Relaxed structures: BaAgSF

Films of BaAgSF with (100) faces were cut to different thicknesses. Each has the bulk's composition, and bare surfaces. The in-plane lattice was held at the bulk's, and all atoms relaxed.

BaAgSF (P4/nmm), relaxed in HSE06:
{"group": "P4/nmm", "origin": 2, "cell": {"a": 4.256, "c": 9.377}, "sites": [["Ag", "2a", 0.25, 0.75, 0], ["Ba", "2c", 0.25, 0.25, 0.6658], ["F", "2b", 0.25, 0.75, 0.5], ["S", "2c", 0.25, 0.25, 0.175]]}

The (100) surface of BaAgSF (P4/nmm), 4.2 Å film, relaxed in HSE06:
8
Lattice="4.2572 0 0 0 9.3756 0 0 0 15.0965" pbc="T T F"
S 0 1.325 6.333
F 2.129 5.17 6.53
Ag 2.129 9.371 6.47
Ba 0 6.378 7.271
Ba 2.129 2.997 7.825
Ag 0 0.004 8.627
F 0 4.205 8.567
S 2.129 8.05 8.764

The (100) surface of BaAgSF (P4/nmm), 4.2 Å film, relaxed in PBEsol:
8
Lattice="4.1929 0 0 0 9.1798 0 0 0 15.0965" pbc="T T F"
S 0 1.373 6.352
F 2.096 4.973 6.502
Ag 2.096 0.053 6.567
Ba 0 6.232 7.107
Ba 2.096 2.948 7.99
Ag 0 9.127 8.53
F 0 4.207 8.594
S 2.096 7.807 8.745

The (100) surface of BaAgSF (P4/nmm), 4.2 Å film, relaxed in r2SCAN:
8
Lattice="4.2478 0 0 0 9.3543 0 0 0 15.0965" pbc="T T F"
S 0 1.39 6.345
Ag 2.124 0.041 6.542
F 2.124 5.088 6.512
Ba 0 6.347 7.136
Ba 2.124 3.007 7.961
F 0 4.267 8.584
Ag 0 9.313 8.554
S 2.124 7.965 8.752

The (100) surface of BaAgSF (P4/nmm), 8.4 Å film, relaxed in HSE06:
16
Lattice="4.2572 0 0 0 9.3756 0 0 0 19.2894" pbc="T T F"
F 2.129 5.106 6.361
S 0 1.409 6.451
Ag 2.129 0.236 6.672
Ba 0 6.421 6.681
Ba 2.129 3.217 8.344
F 0 4.734 8.549
S 2.129 7.628 8.635
Ag 0 0.08 8.678
Ag 2.129 9.295 10.611
S 0 1.748 10.655
F 2.129 4.641 10.741
Ba 0 6.158 10.945
Ba 2.129 2.955 12.609
Ag 0 9.14 12.617
S 2.129 7.967 12.838
F 0 4.269 12.928

The (100) surface of BaAgSF (P4/nmm), 8.4 Å film, relaxed in PBEsol:
16
Lattice="4.1929 0 0 0 9.1798 0 0 0 19.2894" pbc="T T F"
S 0 1.206 6.402
F 2.096 5.006 6.381
Ba 0 6.356 6.683
Ag 2.096 0.117 6.848
Ba 2.096 3.157 8.344
F 0 4.648 8.538
Ag 0 0.12 8.73
S 2.096 7.378 8.718
S 0 1.802 10.571
Ag 2.096 9.06 10.559
F 2.096 4.531 10.752
Ba 0 6.022 10.945
Ag 0 9.062 12.441
Ba 2.096 2.824 12.606
F 0 4.174 12.908
S 2.096 7.974 12.887

The (100) surface of BaAgSF (P4/nmm), 8.4 Å film, relaxed in r2SCAN:
16
Lattice="4.2478 0 0 0 9.3543 0 0 0 19.2894" pbc="T T F"
S 0 1.318 6.414
F 2.124 5.095 6.358
Ba 0 6.443 6.653
Ag 2.124 0.173 6.798
Ba 2.124 3.232 8.335
F 0 4.741 8.535
Ag 0 0.104 8.716
S 2.124 7.54 8.679
S 0 1.814 10.61
Ag 2.124 9.25 10.573
F 2.124 4.613 10.755
Ba 0 6.122 10.955
Ag 0 9.181 12.491
Ba 2.124 2.911 12.636
F 0 4.26 12.931
S 2.124 8.036 12.875

The (100) surface of BaAgSF (P4/nmm), 12.6 Å film, relaxed in HSE06:
24
Lattice="4.2572 0 0 0 9.3756 0 0 0 23.4823" pbc="T T F"
F 2.129 5.181 6.29
S 0 1.413 6.429
Ba 0 6.481 6.607
Ag 2.129 0.243 6.662
Ba 2.129 3.233 8.31
F 0 4.739 8.429
S 2.129 7.684 8.619
Ag 0 0.123 8.69
F 2.129 4.652 10.598
Ag 2.129 0.033 10.701
S 0 1.702 10.719
Ba 0 6.219 10.728
Ba 2.129 3.157 12.755
S 2.129 7.674 12.763
Ag 0 9.343 12.782
F 0 4.724 12.884
Ag 2.129 9.252 14.793
S 0 1.691 14.863
F 2.129 4.636 15.054
Ba 0 6.142 15.172
Ag 0 9.133 16.82
Ba 2.129 2.895 16.875
S 2.129 7.962 17.054
F 0 4.195 17.193

The (100) surface of BaAgSF (P4/nmm), 12.6 Å film, relaxed in PBEsol:
24
Lattice="4.1929 0 0 0 9.1798 0 0 0 23.4823" pbc="T T F"
F 2.096 5.072 6.348
S 0 1.274 6.441
Ba 0 6.409 6.643
Ag 2.096 0.158 6.855
Ba 2.096 3.165 8.326
F 0 4.648 8.442
S 2.096 7.482 8.707
Ag 0 0.149 8.772
F 2.096 4.534 10.594
Ag 2.096 0.028 10.724
S 0 1.692 10.733
Ba 0 6.095 10.732
Ba 2.096 3.085 12.75
S 2.096 7.488 12.749
Ag 0 9.152 12.759
F 0 4.646 12.888
Ag 2.096 9.031 14.71
S 0 1.698 14.775
F 2.096 4.532 15.041
Ba 0 6.015 15.156
Ag 0 9.022 16.627
Ba 2.096 2.771 16.84
S 2.096 7.906 17.042
F 0 4.107 17.134

The (100) surface of BaAgSF (P4/nmm), 12.6 Å film, relaxed in r2SCAN:
24
Lattice="4.2478 0 0 0 9.3543 0 0 0 23.4823" pbc="T T F"
F 2.124 5.16 6.298
S 0 1.346 6.416
Ba 0 6.497 6.586
Ag 2.124 0.189 6.79
Ba 2.124 3.234 8.289
F 0 4.737 8.41
Ag 0 0.136 8.741
S 2.124 7.626 8.654
F 2.124 4.626 10.583
Ag 2.124 0.029 10.716
S 0 1.732 10.72
Ba 0 6.187 10.719
Ba 2.124 3.168 12.763
S 2.124 7.622 12.763
Ag 0 9.325 12.766
F 0 4.728 12.899
Ag 2.124 9.218 14.742
S 0 1.728 14.828
F 2.124 4.617 15.072
Ba 0 6.12 15.193
Ag 0 9.166 16.692
Ba 2.124 2.857 16.897
S 2.124 8.008 17.066
F 0 4.195 17.184

The (100) surface of BaAgSF (P4/nmm), 16.8 Å film, relaxed in HSE06:
32
Lattice="4.2572 0 0 0 9.3756 0 0 0 27.6753" pbc="T T F"
F 2.129 5.182 6.254
S 0 1.414 6.398
Ag 2.129 0.245 6.633
Ba 0 6.479 6.568
Ba 2.129 3.232 8.289
F 0 4.742 8.393
S 2.129 7.683 8.587
Ag 0 0.127 8.656
F 2.129 4.657 10.564
Ag 2.129 0.034 10.672
S 0 1.698 10.686
Ba 0 6.223 10.675
Ba 2.129 3.137 12.74
F 0 4.692 12.777
S 2.129 7.73 12.77
Ag 0 9.373 12.779
Ag 2.129 0.003 14.897
S 0 1.646 14.906
F 2.129 4.683 14.898
Ba 0 6.239 14.935
Ba 2.129 3.153 17.001
S 2.129 7.677 16.989
Ag 0 9.342 17.003
F 0 4.718 17.111
Ag 2.129 9.248 19.019
S 0 1.692 19.088
F 2.129 4.634 19.282
Ba 0 6.143 19.387
Ag 0 9.13 21.042
Ba 2.129 2.896 21.108
S 2.129 7.962 21.277
F 0 4.194 21.421

The (100) surface of BaAgSF (P4/nmm), 16.8 Å film, relaxed in PBEsol:
32
Lattice="4.1929 0 0 0 9.1798 0 0 0 27.6753" pbc="T T F"
F 2.096 5.074 6.346
S 0 1.276 6.438
Ba 0 6.409 6.636
Ag 2.096 0.161 6.853
Ba 2.096 3.165 8.337
F 0 4.652 8.44
S 2.096 7.482 8.704
Ag 0 0.153 8.768
F 2.096 4.536 10.599
Ag 2.096 0.022 10.719
S 0 1.687 10.73
Ba 0 6.099 10.715
Ba 2.096 3.043 12.761
F 0 4.588 12.797
S 2.096 7.571 12.79
Ag 0 9.175 12.786
Ag 2.096 0.005 14.889
S 0 1.609 14.886
F 2.096 4.592 14.878
Ba 0 6.137 14.914
S 2.096 7.493 16.945
Ba 2.096 3.081 16.96
Ag 0 9.158 16.956
F 0 4.644 17.077
Ag 2.096 9.027 18.908
S 0 1.698 18.971
F 2.096 4.528 19.235
Ba 0 6.014 19.338
Ag 0 9.019 20.823
Ba 2.096 2.771 21.04
S 2.096 7.904 21.237
F 0 4.106 21.329

The (100) surface of BaAgSF (P4/nmm), 16.8 Å film, relaxed in r2SCAN:
32
Lattice="4.2478 0 0 0 9.3543 0 0 0 27.6753" pbc="T T F"
F 2.124 5.156 6.273
S 0 1.346 6.387
Ba 0 6.492 6.553
Ag 2.124 0.189 6.761
Ba 2.124 3.231 8.274
F 0 4.738 8.383
S 2.124 7.623 8.623
Ag 0 0.136 8.711
F 2.124 4.628 10.562
Ag 2.124 0.025 10.688
S 0 1.725 10.689
Ba 0 6.19 10.674
Ba 2.124 3.124 12.746
F 0 4.676 12.785
S 2.124 7.702 12.775
Ag 0 9.351 12.776
Ag 2.124 0.004 14.9
S 0 1.653 14.901
F 2.124 4.678 14.89
Ba 0 6.231 14.929
Ba 2.124 3.164 17.001
S 2.124 7.629 16.986
Ag 0 9.329 16.987
F 0 4.726 17.113
Ag 2.124 9.219 18.964
S 0 1.731 19.052
F 2.124 4.616 19.292
Ba 0 6.123 19.401
Ag 0 9.165 20.914
Ba 2.124 2.862 21.123
S 2.124 8.009 21.288
F 0 4.199 21.402
